Relaxed structures: La2YScO6

In La2YScO6, every Sc atom was replaced by Al or Lu. Each began in the structure of La2YScO6, and the atoms and the lattice relaxed within its symmetry.

La2YLuO6 (Pm), held on the lattice of La2YScO6, relaxed in PBE (VASP):
{"group": "Pm", "cell": {"a": 6.343, "b": 4.048, "c": 6.758, "beta": 104.98}, "sites": [["La", "1a", 0.4703, 0, 0.7554], ["La", "1b", 0.5295, 0.5, 0.2452], ["Lu", "1a", 0.0153, 0, 0.3071], ["O", "1a", 0.0674, 0, 0.6403], ["O", "1a", 0.3546, 0, 0.3323], ["O", "1a", 0.7012, 0, 0.0829], ["O", "1b", 0.3156, 0.5, 0.9117], ["O", "1b", 0.6308, 0.5, 0.6492], ["O", "1b", 0.933, 0.5, 0.3678], ["Y", "1b", 0.9823, 0.5, 0.7082]]}
